Relaxed structures: Ba2Au3SnSb4

In Ba2Au3SnSb4, one Ba atom in 6 was replaced by Ca, Sr or Y. All runs used one cell of 30 atoms, in which the atoms and the lattice relaxed.

Ba2Au3SnSb4 (C222), relaxed in r2SCAN:
{"group": "C222", "cell": {"a": 7.253, "b": 7.305, "c": 10.709}, "sites": [["Au", "2a", 0, 0, 0], ["Au", "4k", 0.25, 0.25, 0.3875], ["Ba", "4k", 0.25, 0.25, 0.746], ["Sb", "2c", 0, 0.5, 0.5], ["Sb", "2d", 0, 0, 0.5], ["Sb", "4k", 0.25, 0.25, 0.1292], ["Sn", "2b", 0, 0.5, 0]]}

Ba2Au3SnSb4 (C222), relaxed in PBEsol:
{"group": "C222", "cell": {"a": 7.162, "b": 7.193, "c": 10.631}, "sites": [["Au", "2a", 0, 0, 0], ["Au", "4k", 0.25, 0.25, 0.3854], ["Ba", "4k", 0.25, 0.25, 0.7459], ["Sb", "2c", 0, 0.5, 0.5], ["Sb", "2d", 0, 0, 0.5], ["Sb", "4k", 0.25, 0.25, 0.1302], ["Sn", "2b", 0, 0.5, 0]]}

Ba2Au3SnSb4 (C222), relaxed in HSE06:
{"group": "C222", "cell": {"a": 7.168, "b": 7.269, "c": 10.833}, "sites": [["Au", "2a", 0, 0, 0], ["Au", "4k", 0.25, 0.25, 0.3834], ["Ba", "4k", 0.25, 0.25, 0.7445], ["Sb", "2c", 0, 0.5, 0.5], ["Sb", "2d", 0, 0, 0.5], ["Sb", "4k", 0.25, 0.25, 0.1295], ["Sn", "2b", 0, 0.5, 0]]}

Ca substituting for Ba in Ba2Au3SnSb4 (C222), 1 in 6, relaxed in r2SCAN (doubtful: the cells may differ in a second way, such as a distortion that only some of them made, so their differences needn't come from the stated change):
30
Lattice="-5.2105 -5.2278 0 0 0 -10.7291 10.2331 -5.0393 0" pbc="T T T"
Sn 2.543 -2.551 -10.669
Au 4.991 -9.682 -10.222
Au 5.117 -5.687 -10.222
Sb 2.561 -5.207 -9.36
Sb -2.686 -5.123 -9.36
Sb 7.659 -5.071 -9.247
Ba 5.147 -2.577 -8.066
Ba -0.062 -2.525 -8.066
Ca 5.054 -7.685 -7.691
Au -2.656 -5.169 -6.606
Au 2.531 -5.161 -6.606
Au 7.659 -5.071 -6.513
Sb 2.543 -2.551 -5.458
Sb 2.436 -7.707 -5.376
Sb -0.063 -5.165 -5.428
Sb 5.083 -5.07 -5.389
Sb -2.561 -2.623 -5.376
Sb 0.002 -0.032 -5.389
Au 5.054 -7.685 -4.369
Au -0.166 -7.685 -4.138
Au 0.041 -2.645 -4.138
Ba -2.664 -5.212 -2.788
Ba 2.539 -5.118 -2.788
Ba 7.659 -5.071 -2.747
Sb 5.054 -7.685 -1.569
Sb 5.056 -2.553 -1.368
Sb 0.029 -2.549 -1.368
Au -0.063 -5.165 -0.594
Sn 2.548 -7.772 -0.014
Sn 7.56 -7.597 -0.014

Ca substituting for Ba in Ba2Au3SnSb4 (C222), 1 in 6, relaxed in PBEsol:
30
Lattice="-5.0008 -5.0942 0 0 0 -10.6261 10.0318 -5.1203 0" pbc="T T T"
Au 5.041 -10.071 -10.562
Au 5.011 -5.255 -10.562
Sn 7.223 -7.751 -10.447
Sn 2.829 -7.575 -10.447
Sb 7.526 -5.116 -9.259
Sb -2.488 -5.254 -9.25
Sb 2.508 -4.952 -9.25
Ba 5.055 -2.586 -7.998
Ba -0.034 -2.526 -7.998
Ca 5.026 -7.663 -7.662
Au 7.526 -5.116 -6.579
Au -2.525 -5.152 -6.546
Au 2.545 -5.054 -6.546
Sb 2.485 -7.633 -5.398
Sb -2.464 -2.573 -5.398
Sb 0.01 -5.103 -5.333
Sb 5.043 -5.05 -5.322
Sb 2.51 -2.556 -5.275
Sb -0.022 -0.061 -5.322
Au 5.026 -7.663 -4.328
Au 0.017 -7.595 -3.989
Au 0.003 -2.611 -3.989
Ba -2.48 -5.1 -2.704
Ba 2.501 -5.105 -2.704
Ba 7.526 -5.116 -2.689
Sb 5.026 -7.663 -1.634
Sb 0.231 -7.688 -1.281
Sb -0.211 -2.518 -1.281
Sn 2.51 -2.556 -0.2
Au 0.01 -5.103 -0.063

Ca substituting for Ba in Ba2Au3SnSb4 (C222), 1 in 6, relaxed in HSE06:
30
Lattice="-5.1364 -5.1819 0 0 0 -10.8051 10.1169 -5.0243 0" pbc="T T T"
Sn 2.53 -7.688 -10.793
Sn 7.483 -7.595 -10.793
Sn 2.516 -2.538 -10.788
Au 4.974 -9.822 -10.475
Au 5.039 -5.461 -10.475
Sb -2.604 -5.133 -9.426
Sb 2.5 -5.125 -9.426
Sb 7.575 -5.051 -9.362
Ba -0.043 -2.528 -8.102
Ba 5.076 -2.549 -8.102
Ca 5.006 -7.641 -7.783
Au -2.619 -5.134 -6.692
Au 2.515 -5.125 -6.692
Au 7.575 -5.051 -6.649
Sb 2.516 -2.538 -5.468
Sb 2.435 -7.666 -5.427
Sb -0.052 -5.129 -5.45
Sb 5.036 -5.053 -5.423
Sb -2.539 -2.592 -5.427
Sb -0.003 -0.024 -5.423
Au 5.006 -7.641 -4.292
Au -0.129 -7.643 -4.119
Au 0.025 -2.616 -4.119
Ba -2.592 -5.164 -2.795
Ba 2.488 -5.095 -2.795
Ba 7.575 -5.051 -2.763
Sb 5.006 -7.641 -1.535
Sb -0.007 -2.531 -1.375
Sb 5.039 -2.545 -1.375
Au -0.052 -5.129 -0.34

Sr substituting for Ba in Ba2Au3SnSb4 (C222), 1 in 6, relaxed in r2SCAN (doubtful: the cells may differ in a second way, such as a distortion that only some of them made, so their differences needn't come from the stated change):
30
Lattice="-5.1906 -5.1972 0 0 0 -10.7173 10.2535 -5.0721 0" pbc="T T T"
Sn 2.553 -2.557 -10.681
Au 5.057 -9.948 -10.389
Au 5.111 -5.435 -10.389
Sb 2.558 -5.167 -9.338
Sb -2.643 -5.144 -9.338
Sb 7.679 -5.093 -9.296
Ba 5.149 -2.57 -8.028
Ba -0.043 -2.544 -8.028
Sr 5.084 -7.692 -7.838
Au -2.645 -5.155 -6.576
Au 2.56 -5.156 -6.576
Au 7.679 -5.093 -6.548
Sb 2.488 -7.71 -5.359
Sb -0.043 -5.155 -5.404
Sb 5.115 -5.091 -5.362
Sb -2.574 -2.601 -5.359
Sb 2.553 -2.557 -5.411
Sb -0.01 -0.023 -5.362
Au 5.084 -7.692 -4.251
Au -0.103 -7.688 -4.141
Au 0.018 -2.623 -4.141
Ba -2.63 -5.188 -2.761
Ba 2.544 -5.123 -2.761
Ba 7.679 -5.093 -2.718
Sb 5.084 -7.692 -1.473
Sb 5.09 -2.572 -1.37
Sb 0.015 -2.542 -1.37
Au -0.043 -5.155 -0.467
Sn 2.531 -7.73 -0.012
Sn 7.637 -7.653 -0.012

Sr substituting for Ba in Ba2Au3SnSb4 (C222), 1 in 6, relaxed in PBEsol:
30
Lattice="-5.0781 -5.0856 0 0 0 -10.6218 10.1171 -5.0489 0" pbc="T T T"
Au 5.04 -10.054 -10.567
Sn 2.592 -7.584 -10.584
Sn 7.499 -7.611 -10.584
Au 5.052 -5.142 -10.567
Sb -2.552 -5.113 -9.239
Sb 7.585 -5.055 -9.24
Sb 2.526 -5.033 -9.239
Ba -0.018 -2.526 -7.946
Ba 5.07 -2.535 -7.946
Sr 5.046 -7.598 -7.843
Au -2.561 -5.081 -6.532
Au 2.535 -5.066 -6.532
Au 7.585 -5.055 -6.544
Sb 2.501 -7.605 -5.329
Sb -0.013 -5.073 -5.327
Sb 5.059 -5.045 -5.318
Sb -2.527 -2.542 -5.329
Sb 2.526 -2.531 -5.312
Sb -0.007 -0.016 -5.318
Au 5.046 -7.598 -4.167
Au -0.03 -7.586 -4.063
Au 0.004 -2.56 -4.063
Ba -2.534 -5.083 -2.702
Ba 2.508 -5.063 -2.702
Ba 7.585 -5.055 -2.693
Sb 5.046 -7.598 -1.46
Sb 5.108 -2.551 -1.351
Sb -0.055 -2.51 -1.351
Au -0.013 -5.073 -0.054
Sn 2.526 -2.531 -0.046

Sr substituting for Ba in Ba2Au3SnSb4 (C222), 1 in 6, relaxed in HSE06:
30
Lattice="-5.1362 -5.1421 0 0 0 -10.8163 10.1478 -5.02 0" pbc="T T T"
Sn 2.522 -7.639 -10.811
Sn 7.543 -7.584 -10.811
Sn 2.527 -2.53 -10.807
Au 5.013 -10.05 -10.709
Au 5.052 -5.173 -10.709
Sb -2.596 -5.111 -9.421
Sb 2.513 -5.092 -9.421
Sb 7.6 -5.04 -9.406
Ba -0.029 -2.541 -8.076
Ba 5.083 -2.52 -8.076
Sr 5.032 -7.611 -7.967
Au -2.605 -5.106 -6.682
Au 2.522 -5.097 -6.682
Au 7.6 -5.04 -6.68
Sb 2.475 -7.636 -5.415
Sb -0.042 -5.101 -5.428
Sb 5.057 -5.054 -5.419
Sb -2.558 -2.567 -5.415
Sb 2.527 -2.53 -5.433
Sb -0.004 -0.007 -5.419
Au 5.032 -7.611 -4.198
Au -0.086 -7.632 -4.127
Au 0.003 -2.571 -4.127
Ba -2.579 -5.125 -2.769
Ba 2.496 -5.078 -2.769
Ba 7.6 -5.04 -2.761
Sb 5.032 -7.611 -1.456
Sb -0.019 -2.52 -1.38
Sb 5.072 -2.54 -1.38
Au -0.042 -5.101 -0.125

Y substituting for Ba in Ba2Au3SnSb4 (C222), 1 in 6, relaxed in r2SCAN:
30
Lattice="-4.8276 -5.3805 -0.0567 0.1143 -0.2255 -10.6837 9.8602 -5.5816 -0.2219" pbc="T T T"
Sn 3.32 -8.517 -10.462
Au 5.063 -5.349 -10.477
Sn 6.423 -8.681 -10.083
Sb 7.573 -5.937 -9.64
Sb -2.256 -5.69 -9.412
Sb 2.557 -5.611 -9.443
Ba 0.074 -2.902 -8.198
Ba 0.188 -8.13 -8.15
Y 4.89 -7.216 -7.815
Au 7.38 -5.578 -6.917
Au -2.344 -5.717 -6.652
Au 2.686 -5.36 -6.691
Sb -2.404 -2.981 -5.764
Sb 2.636 -8.264 -5.724
Sb 9.822 -5.762 -5.621
Sb 0.179 -5.525 -5.451
Sb 2.542 -2.856 -5.412
Sb 5.125 -5.434 -5.291
Au 5.118 -8.328 -4.68
Au -0.032 -2.842 -4.282
Au 0.254 -8.116 -4.207
Ba -2.323 -5.589 -2.951
Ba 7.471 -5.994 -2.775
Ba 2.586 -5.521 -2.771
Sb 5.073 -8.776 -1.946
Sb -0.06 -2.988 -1.526
Sb 0.404 -8.119 -1.44
Au -0.032 -5.513 -0.253
Au 0.168 -0.479 -0.281
Sn 2.521 -2.727 -0.163

Y substituting for Ba in Ba2Au3SnSb4 (C222), 1 in 6, relaxed in PBEsol:
30
Lattice="-4.739 -5.1622 -0.0595 0.1947 -0.2963 -10.6466 9.8482 -5.5055 -0.3341" pbc="T T T"
Sn 3.53 -8.213 -10.704
Au 5.157 -5.397 -10.45
Sn 6.586 -8.484 -10.026
Sb 7.75 -5.79 -9.722
Sb -2.033 -5.576 -9.416
Sb 2.627 -5.487 -9.404
Ba 0.3 -7.985 -8.17
Ba 0.184 -2.873 -8.18
Y 4.857 -7.226 -7.845
Au 7.355 -5.437 -7.058
Au -2.232 -5.579 -6.714
Au 2.72 -5.299 -6.686
Sb 9.835 -5.702 -5.807
Sb -2.323 -2.855 -5.815
Sb 2.714 -8.076 -5.669
Sb 0.239 -5.394 -5.464
Sb 2.59 -2.858 -5.392
Sb 5.166 -5.412 -5.347
Au 5.249 -8.229 -4.704
Au 0.36 -7.921 -4.153
Au 0.026 -2.78 -4.249
Ba -2.231 -5.47 -3.046
Ba 7.531 -5.719 -2.874
Ba 2.635 -5.34 -2.788
Sb 5.406 -8.589 -2.017
Sb -0.293 -2.912 -1.546
Sb 0.541 -7.918 -1.429
Au 0.073 -5.38 -0.325
Sn 2.419 -2.655 -0.306
Au 0.266 -0.483 -0.34

Y substituting for Ba in Ba2Au3SnSb4 (C222), 1 in 6, relaxed in HSE06:
30
Lattice="-4.771 -5.3636 -0.0657 0.106 -0.2352 -10.7885 9.7434 -5.5633 -0.2232" pbc="T T T"
Sn 3.268 -8.527 -10.562
Au 4.988 -5.319 -10.642
Sn 6.347 -8.658 -10.194
Sb 7.458 -5.969 -9.73
Sb -2.254 -5.664 -9.527
Sb 2.532 -5.682 -9.533
Ba 0.067 -2.913 -8.286
Ba 0.174 -8.112 -8.233
Y 4.829 -7.246 -7.885
Au 7.33 -5.568 -7.017
Au -2.308 -5.679 -6.781
Au 2.616 -5.355 -6.8
Sb 2.587 -8.266 -5.77
Sb -2.351 -2.946 -5.789
Sb 9.732 -5.719 -5.666
Sb 0.16 -5.517 -5.501
Sb 2.498 -2.841 -5.511
Sb 5.052 -5.44 -5.396
Au 5.056 -8.289 -4.675
Au 0 -2.835 -4.262
Au 0.212 -8.132 -4.23
Ba -2.301 -5.589 -2.983
Ba 7.381 -5.931 -2.836
Ba 2.55 -5.484 -2.84
Sb 5.025 -8.717 -1.948
Sb 0.383 -8.085 -1.487
Sb -0.025 -2.959 -1.526
Au 0.109 -0.449 -0.258
Au -0.026 -5.473 -0.222
Sn 2.516 -2.751 -0.121
